Relaxed structures: YGaGe

One point defect at a time was put into YGaGe: Ge vacancy; Ga-on-Ge antisite; Y vacancy. The perfect cell has 24 atoms. Its lattice was held, and the atoms relaxed.

A neutral Ge vacancy in YGaGe (P3m1), 24-atom cell, relaxed in r2SCAN:
{"group": "P3m1", "cell": {"a": 8.206, "c": 8.652}, "sites": [["Ga", "1b", "1/3", "2/3", 0.2323], ["Ga", "1b", "1/3", "2/3", 0.7164], ["Ga", "3d", 0.252, 0.126, 0.2422], ["Ga", "3d", 0.3291, 0.1645, 0.6999], ["Ge", "1a", 0, 0, 0.7945], ["Ge", "3d", 0.503, 0.006, 0.7834], ["Ge", "3d", 0.5081, 0.0161, 0.2569], ["Y", "1c", "2/3", "1/3", 0.0176], ["Y", "1c", "2/3", "1/3", 0.4862], ["Y", "3d", 0.1715, 0.343, 0.0006], ["Y", "3d", 0.1733, 0.3466, 0.492]]}

A neutral Ge vacancy in YGaGe (P3m1), 24-atom cell, relaxed in PBEsol:
{"group": "P3m1", "cell": {"a": 8.218, "c": 8.318}, "sites": [["Ga", "1b", "1/3", "2/3", 0.2414], ["Ga", "1b", "1/3", "2/3", 0.7291], ["Ga", "3d", 0.2508, 0.1254, 0.2449], ["Ga", "3d", 0.3243, 0.1622, 0.6997], ["Ge", "1a", 0, 0, 0.804], ["Ge", "3d", 0.5041, 0.0082, 0.7748], ["Ge", "3d", 0.5089, 0.0177, 0.2523], ["Y", "1c", "2/3", "1/3", 0.0103], ["Y", "1c", "2/3", "1/3", 0.4879], ["Y", "3d", 0.1736, 0.3473, 0], ["Y", "3d", 0.1759, 0.3518, 0.4947]]}

A neutral Ga-on-Ge antisite in YGaGe (P3m1), 24-atom cell, relaxed in r2SCAN:
{"group": "P3m1", "cell": {"a": 8.206, "c": 8.652}, "sites": [["Ga", "1a", 0, 0, 0.288], ["Ga", "1b", "1/3", "2/3", 0.205], ["Ga", "1b", "1/3", "2/3", 0.7017], ["Ga", "3d", 0.3289, 0.1645, 0.2081], ["Ga", "3d", 0.3341, 0.167, 0.7047], ["Ge", "1a", 0, 0, 0.7889], ["Ge", "3d", 0.0002, 0.5001, 0.7914], ["Ge", "3d", 0.5008, 0.0017, 0.2877], ["Y", "1c", "2/3", "1/3", 0.0043], ["Y", "1c", "2/3", "1/3", 0.5], ["Y", "3d", 0.1659, 0.3318, 0.4982], ["Y", "3d", 0.1666, 0.3331, 0.0007]]}

A neutral Ga-on-Ge antisite in YGaGe (P3m1), 24-atom cell, relaxed in PBEsol:
{"group": "P3m1", "cell": {"a": 8.218, "c": 8.318}, "sites": [["Ga", "1a", 0, 0, 0.2875], ["Ga", "1b", "1/3", "2/3", 0.2082], ["Ga", "1b", "1/3", "2/3", 0.7049], ["Ga", "3d", 0.3284, 0.1642, 0.2103], ["Ga", "3d", 0.3337, 0.1668, 0.7066], ["Ge", "1a", 0, 0, 0.7873], ["Ge", "3d", 0.5001, 0.0002, 0.7887], ["Ge", "3d", 0.501, 0.0019, 0.285], ["Y", "1c", "2/3", "1/3", 0.0038], ["Y", "1c", "2/3", "1/3", 0.5001], ["Y", "3d", 0.1666, 0.3332, 0.4991], ["Y", "3d", 0.167, 0.334, 0]]}

A neutral Y vacancy in YGaGe (P3m1), 24-atom cell, relaxed in r2SCAN:
{"group": "P3m1", "cell": {"a": 8.206, "c": 8.652}, "sites": [["Ga", "1c", "2/3", "1/3", 0.212], ["Ga", "1c", "2/3", "1/3", 0.704], ["Ga", "3d", 0.161, 0.322, 0.1934], ["Ga", "3d", 0.1649, 0.3298, 0.7114], ["Ge", "1b", "1/3", "2/3", 0.2871], ["Ge", "1b", "1/3", "2/3", 0.7853], ["Ge", "3d", 0.3322, 0.1661, 0.2902], ["Ge", "3d", 0.3328, 0.1664, 0.7947], ["Y", "1a", 0, 0, 0.5008], ["Y", "3d", 0.0022, 0.5011, 0.5], ["Y", "3d", 0.5006, 0.0013, 0.0004]]}

A neutral Y vacancy in YGaGe (P3m1), 24-atom cell, relaxed in PBEsol:
{"group": "P3m1", "cell": {"a": 8.218, "c": 8.318}, "sites": [["Ga", "1c", "2/3", "1/3", 0.2145], ["Ga", "1c", "2/3", "1/3", 0.7061], ["Ga", "3d", 0.1583, 0.3167, 0.1883], ["Ga", "3d", 0.1648, 0.3296, 0.7144], ["Ge", "1b", "1/3", "2/3", 0.2779], ["Ge", "1b", "1/3", "2/3", 0.7817], ["Ge", "3d", 0.3319, 0.1659, 0.7971], ["Ge", "3d", 0.3328, 0.1664, 0.2904], ["Y", "1a", 0, 0, 0.5021], ["Y", "3d", 0.0041, 0.5021, 0.5006], ["Y", "3d", 0.5003, 0.0007, 0.0016]]}
